Relaxed structures: Ga3AlN4

Biaxial strain was applied to Ga3AlN4 in the (10-10) plane. Positive strain is tensile. The atoms and the rest of the lattice relaxed, so that the only stress is the imposed one.

Ga3AlN4 (P3m1), -2.4% biaxial strain in the (10-10) plane, relaxed in PBEsol (VASP):
{"group": "Cm", "cell": {"a": 5.568, "b": 3.088, "c": 10.034, "beta": 90.02}, "sites": [["Al", "2a", 0.499, 0.5, 0.2478], ["Ga", "2a", 0.1678, 0.5, 0.4957], ["Ga", "2a", 0.1682, 0.5, 0.0016], ["Ga", "2a", 0.4987, 0.5, 0.7484], ["N", "2a", 0.1704, 0.5, 0.194], ["N", "2a", 0.1707, 0.5, 0.6878], ["N", "2a", 0.4957, 0.5, 0.4342], ["N", "2a", 0.4961, 0.5, 0.9405]]}

Ga3AlN4 (P3m1), -1.2% biaxial strain in the (10-10) plane, relaxed in PBEsol (VASP):
{"group": "Cm", "cell": {"a": 5.522, "b": 3.126, "c": 10.157, "beta": 90.01}, "sites": [["Al", "2a", 0.4995, 0.5, 0.2483], ["Ga", "2a", 0.1672, 0.5, 0.4963], ["Ga", "2a", 0.1674, 0.5, 0.002], ["Ga", "2a", 0.4994, 0.5, 0.749], ["N", "2a", 0.1685, 0.5, 0.1934], ["N", "2a", 0.1686, 0.5, 0.6873], ["N", "2a", 0.4979, 0.5, 0.4337], ["N", "2a", 0.4981, 0.5, 0.94]]}

Ga3AlN4 (P3m1), +1.2% biaxial strain in the (10-10) plane, relaxed in PBEsol (VASP):
{"group": "Cm", "cell": {"a": 5.439, "b": 3.202, "c": 10.404, "beta": 90.01}, "sites": [["Al", "2a", 0.4996, 0.5, 0.2492], ["Ga", "2a", 0.3338, 0, 0.4972], ["Ga", "2a", 0.334, 0, 0.0027], ["Ga", "2a", 0.4994, 0.5, 0.7498], ["N", "2a", 0.3352, 0, 0.1926], ["N", "2a", 0.3353, 0, 0.6865], ["N", "2a", 0.498, 0.5, 0.4329], ["N", "2a", 0.4981, 0.5, 0.9391]]}

Ga3AlN4 (P3m1), +2.4% biaxial strain in the (10-10) plane, relaxed in PBEsol (VASP):
{"group": "Cm", "cell": {"a": 5.401, "b": 3.24, "c": 10.527, "beta": 90.02}, "sites": [["Al", "2a", 0.4992, 0.5, 0.2495], ["Ga", "2a", 0.3342, 0, 0.4975], ["Ga", "2a", 0.3346, 0, 0.003], ["Ga", "2a", 0.4989, 0.5, 0.7501], ["N", "2a", 0.3369, 0, 0.1923], ["N", "2a", 0.3371, 0, 0.6862], ["N", "2a", 0.496, 0.5, 0.4326], ["N", "2a", 0.4963, 0.5, 0.9388]]}

Ga3AlN4 (P3m1), +2.4% biaxial strain in the (10-10) plane, other dimensions held, relaxed in PBEsol (VASP):
{"group": "Cm", "cell": {"a": 5.48, "b": 3.24, "c": 10.527, "beta": 90.0}, "sites": [["Al", "2a", 0.4996, 0.5, 0.7507], ["Ga", "2a", 0.3338, 0, 0.5028], ["Ga", "2a", 0.334, 0, 0.9973], ["Ga", "2a", 0.4994, 0.5, 0.2503], ["N", "2a", 0.3355, 0, 0.8074], ["N", "2a", 0.3356, 0, 0.3135], ["N", "2a", 0.4977, 0.5, 0.5671], ["N", "2a", 0.4978, 0.5, 0.0609]]}
